Relaxed structures: In3P2As

One point defect at a time was put into In3P2As: As vacancy; In vacancy (next to 4 P); As-on-In antisite (next to 4 P). The perfect cell has 30 atoms. Its lattice was held, and the atoms relaxed.

A neutral As-on-In antisite (next to 4 P) in In3P2As (I-4m2), 30-atom cell, relaxed in PBEsol (VASP):
{"group": "I-4", "cell": {"a": 9.414, "c": 17.814}, "sites": [["As", "2a", 0, 0, 0], ["As", "2d", 0, 0.5, 0.75], ["As", "8g", 0.1013, 0.7996, 0.2509], ["In", "4e", 0, 0, 0.3374], ["In", "8g", 0.0978, 0.2993, 0.1626], ["In", "8g", 0.1005, 0.2998, 0.8372], ["In", "8g", 0.1011, 0.2997, 0.4995], ["P", "4f", 0, 0.5, 0.0812], ["P", "8g", 0.0988, 0.8026, 0.9196], ["P", "8g", 0.0988, 0.7994, 0.5812]]}
